CaMn2PAs (I4mm)

CaMn2PAs was built from CaFe2PAs (I4mm; itself made from CaFe2As2 by substitution) by replacing Fe by Mn.

Structure relaxed by PBEsol in the program VASP. Also run on that structure: TPSS (VASP). Relaxed separately: the machine-learned potential MACE-MPA-0.

Computing times, on virtual CPUs of a shared server
Method | k-points | One run
PBEsol (VASP) | 11×11×11 | 4.9 min on 1 CPU
TPSS (VASP) | 11×11×11 | 12 min on 4 CPUs
MACE-MPA-0 | n/a | under 1 s on 1 CPU
One run is the wall time to compute the 5-atom cell from scratch, at fixed geometry with those k-points, plus any analysis of its bands, orbitals and charges, which differs between methods.

The density of states is a broadened average over interpolated bands, and can be 20% or more from the value at the Fermi level itself. The formation energy's elemental references include antiferromagnetic fcc Mn and orthorhombic P. Bulk CaMn2PAs was computed with parallel spins. At its relaxed geometry under PBEsol, the lower of two antiparallel starts ends within 15 meV per magnetic atom, so the true order is left open.

Property | Method and value
Formation energy (eV/atom) | PBEsol gives −0.703, MACE-MPA-0 gives −0.707
Spin moment per atom (μB) | PBEsol gives 0.61, TPSS gives 0.66
Volume per atom (Å³) | PBEsol gives 15.62, MACE-MPA-0 gives 16.77
Bulk modulus (GPa) | MACE-MPA-0 gives 63
Density of states at E_F (states/eV per atom) | PBEsol gives 0.61, TPSS gives 0.49

It has no band gap in PBEsol, and the states at the Fermi level are mainly Mn d.

At 0 K, MACE-MPA-0 finds no imaginary vibration in a supercell of 40 atoms.

data_CaMn2PAs
_symmetry_space_group_name_H-M 'I4mm'
_symmetry_Int_Tables_number 107
_cell_length_a 3.803
_cell_length_b 3.803
_cell_length_c 10.8
_cell_angle_alpha 90
_cell_angle_beta 90
_cell_angle_gamma 90
loop_
_atom_site_label
_atom_site_fract_x
_atom_site_fract_y
_atom_site_fract_z
P1 0 0 0.8648
Ca1 0 0 0.4957
Mn1 0 0.5 0.2564
As1 0 0 0.1266